Crystal record: GdTaP2Cl2 (R-3m)

The starting structure is that of CeO2 (Fm-3m), with Ce replaced by equal parts of Gd and Ta and O replaced by equal parts of P and Cl in one ordered arrangement.

How was it computed?
The DFT code relaxed the cell in PBE, with the DFT code's soft PAW datasets, plane waves to 420 eV, Gaussian smearing of 0.1 eV. That geometry also served for r2SCAN. A copy was also relaxed with the machine-learned potential PET-OMat-S.

Computing times, on virtual CPUs of a shared Intel Xeon (Granite Rapids) server
Method | k-points | One run
PBE | 9×9×9 | 2.7 min on 2 CPUs
r2SCAN | 9×9×9 | 4.8 min on 2 CPUs
HSEsol | 5×5×5 | 2.8 min on 4 CPUs
PET-OMat-S | n/a | under 1 s on 1 CPU
One run is the wall time to compute the 6-atom cell from scratch, at fixed geometry with those k-points, plus any analysis of its bands, orbitals and charges, which differs between methods.

A machine-learned potential finds that this structure, once disturbed, distorts and gains at least 184 meV per atom. The formation energy's elemental references include orthorhombic P. PBE: Without U the 4f levels lie too near the Fermi level. r2SCAN: Without U the 4f levels lie too near the Fermi level. Bulk GdTaP2Cl2 was computed with parallel spins. At its relaxed geometry under PBE, the lower of two antiparallel starts ends within 15 meV per magnetic atom, so the true order is left open.

Where are the atoms?
The crystal is trigonal (R-3m). Its primitive cell in POSCAR format:
GdTaP2Cl2
1.0
2.3401 4.0531 0
-2.3401 4.0531 0
0 -2.7021 6.9691
P Cl Gd Ta
2 2 1 1
Direct
0.3854 0.3854 0.1561
0.6146 0.6146 0.8439
0.1503 0.1503 0.4508
0.8497 0.8497 0.5492
0 0 0
0.5 0.5 0.5

What does the calculation predict?
Property | PBE | PET-OMat-S | r2SCAN
Formation energy (eV/atom) | −0.618 | −0.679 | n/a
Spin moment per atom (μB) | 1.16 | n/a | 1.17
Volume per atom (Å³) | 22.03 | 22.16 | n/a
Bulk modulus (GPa) | n/a | 66 | n/a

It has no band gap in PBE, and the states at the Fermi level are mainly Ta d and P p.

What is known of its stability?
At 0 K, PET-OMat-S finds it unstable, with imaginary vibration at the zone centre (down to 104i cm⁻¹).